Relaxed structures: MgRh2O4

A uniaxial stress strained MgRh2O4 along [001]. Positive strain is tensile. The atoms and the rest of the lattice relaxed, so that the only stress is the imposed one.

MgRh2O4 (Fd-3m), -1% uniaxial strain along [001], relaxed in PBEsol (VASP):
{"group": "I4_1/amd", "origin": 2, "cell": {"a": 6.052, "c": 8.439}, "sites": [["Mg", "4a", 0, 0.25, 0.875], ["O", "16h", 0, 0.0236, 0.2588], ["Rh", "8d", 0, 0, 0.5]]}

MgRh2O4 (Fd-3m), -2% uniaxial strain along [001], relaxed in PBEsol (VASP):
{"group": "I4_1/amd", "origin": 2, "cell": {"a": 6.076, "c": 8.354}, "sites": [["Mg", "4a", 0, 0.25, 0.875], ["O", "16h", 0, 0.0254, 0.2567], ["Rh", "8d", 0, 0, 0.5]]}

MgRh2O4 (Fd-3m), -3% uniaxial strain along [001], relaxed in PBEsol (VASP):
{"group": "I4_1/amd", "origin": 2, "cell": {"a": 6.1, "c": 8.269}, "sites": [["Mg", "4a", 0, 0.25, 0.875], ["O", "16h", 0, 0.0273, 0.2545], ["Rh", "8d", 0, 0, 0.5]]}

MgRh2O4 (Fd-3m), -3% uniaxial strain along [001], other dimensions held, relaxed in PBEsol (VASP):
{"group": "I4_1/amd", "origin": 2, "cell": {"a": 6.028, "c": 8.269}, "sites": [["Mg", "4a", 0, 0.25, 0.875], ["O", "16h", 0, 0.0245, 0.2555], ["Rh", "8d", 0, 0, 0.5]]}
